Relaxed structures: Ti2Co2GeSi

A uniaxial stress strained Ti2Co2GeSi along [0001]. Positive strain is tensile. The atoms and the rest of the lattice relaxed, so that the only stress is the imposed one.

Ti2Co2GeSi (P-6), relaxed in PBEsol (VASP):
{"group": "P-6", "cell": {"a": 6.023, "c": 7.4}, "sites": [["Co", "6l", 0.4204, 0.3246, 0.2452], ["Ge", "1f", "2/3", "1/3", 0.5], ["Ge", "2h", "1/3", "2/3", 0.25], ["Si", "1e", "2/3", "1/3", 0], ["Si", "2g", 0, 0, 0.2495], ["Ti", "3j", 0.096, 0.3278, 0], ["Ti", "3k", 0.0984, 0.3273, 0.5]]}

Ti2Co2GeSi (P-6), -1.5% uniaxial strain along [0001], relaxed in r2SCAN (VASP):
{"group": "P-6", "cell": {"a": 6.075, "c": 7.339}, "sites": [["Co", "6l", 0.4192, 0.324, 0.2452], ["Ge", "1f", "2/3", "1/3", 0.5], ["Ge", "2h", "1/3", "2/3", 0.2499], ["Si", "1e", "2/3", "1/3", 0], ["Si", "2g", 0, 0, 0.2494], ["Ti", "3j", 0.0932, 0.3271, 0], ["Ti", "3k", 0.0959, 0.3266, 0.5]]}

Ti2Co2GeSi (P-6), -1.5% uniaxial strain along [0001], relaxed in PBEsol (VASP):
{"group": "P-6", "cell": {"a": 6.055, "c": 7.29}, "sites": [["Co", "6l", 0.4195, 0.3244, 0.2453], ["Ge", "1f", "2/3", "1/3", 0.5], ["Ge", "2h", "1/3", "2/3", 0.2499], ["Si", "1e", "2/3", "1/3", 0], ["Si", "2g", 0, 0, 0.2494], ["Ti", "3j", 0.0924, 0.3277, 0], ["Ti", "3k", 0.095, 0.3272, 0.5]]}

Ti2Co2GeSi (P-6), +1.5% uniaxial strain along [0001], relaxed in r2SCAN (VASP):
{"group": "P-6", "cell": {"a": 6.016, "c": 7.562}, "sites": [["Co", "6l", 0.4208, 0.3243, 0.2448], ["Ge", "1f", "2/3", "1/3", 0.5], ["Ge", "2h", "1/3", "2/3", 0.2502], ["Si", "1e", "2/3", "1/3", 0], ["Si", "2g", 0, 0, 0.2496], ["Ti", "3j", 0.1004, 0.3275, 0], ["Ti", "3k", 0.1026, 0.327, 0.5]]}

Ti2Co2GeSi (P-6), +1.5% uniaxial strain along [0001], relaxed in PBEsol (VASP):
{"group": "P-6", "cell": {"a": 5.993, "c": 7.512}, "sites": [["Co", "6l", 0.4212, 0.3247, 0.2451], ["Ge", "1f", "2/3", "1/3", 0.5], ["Ge", "2h", "1/3", "2/3", 0.2501], ["Si", "1e", "2/3", "1/3", 0], ["Si", "2g", 0, 0, 0.2496], ["Ti", "3j", 0.0999, 0.328, 0], ["Ti", "3k", 0.1021, 0.3275, 0.5]]}

Ti2Co2GeSi (P-6), +3% uniaxial strain along [0001], relaxed in r2SCAN (VASP):
{"group": "P-6", "cell": {"a": 5.989, "c": 7.674}, "sites": [["Co", "6l", 0.4213, 0.3244, 0.2445], ["Ge", "1f", "2/3", "1/3", 0.5], ["Ge", "2h", "1/3", "2/3", 0.2503], ["Si", "1e", "2/3", "1/3", 0], ["Si", "2g", 0, 0, 0.2497], ["Ti", "3j", 0.1044, 0.3277, 0], ["Ti", "3k", 0.1065, 0.3272, 0.5]]}

Ti2Co2GeSi (P-6), +3% uniaxial strain along [0001], relaxed in PBEsol (VASP):
{"group": "P-6", "cell": {"a": 5.965, "c": 7.623}, "sites": [["Co", "6l", 0.4219, 0.3248, 0.2448], ["Ge", "1f", "2/3", "1/3", 0.5], ["Ge", "2h", "1/3", "2/3", 0.2502], ["Si", "1e", "2/3", "1/3", 0], ["Si", "2g", 0, 0, 0.2497], ["Ti", "3j", 0.104, 0.3281, 0], ["Ti", "3k", 0.1062, 0.3276, 0.5]]}

Ti2Co2GeSi (P-6), +3% uniaxial strain along [0001], other dimensions held, relaxed in r2SCAN (VASP):
{"group": "P-6", "cell": {"a": 6.044, "c": 7.674}, "sites": [["Co", "6l", 0.4209, 0.3242, 0.2445], ["Ge", "1f", "2/3", "1/3", 0.5], ["Ge", "2h", "1/3", "2/3", 0.2502], ["Si", "1e", "2/3", "1/3", 0], ["Si", "2g", 0, 0, 0.2496], ["Ti", "3j", 0.1026, 0.3274, 0], ["Ti", "3k", 0.1049, 0.3268, 0.5]]}

Ti2Co2GeSi (P-6), +3% uniaxial strain along [0001], other dimensions held, relaxed in PBEsol (VASP):
{"group": "P-6", "cell": {"a": 6.023, "c": 7.623}, "sites": [["Co", "6l", 0.4214, 0.3246, 0.2448], ["Ge", "1f", "2/3", "1/3", 0.5], ["Ge", "2h", "1/3", "2/3", 0.2501], ["Si", "1e", "2/3", "1/3", 0], ["Si", "2g", 0, 0, 0.2496], ["Ti", "3j", 0.102, 0.3278, 0], ["Ti", "3k", 0.1045, 0.3274, 0.5]]}
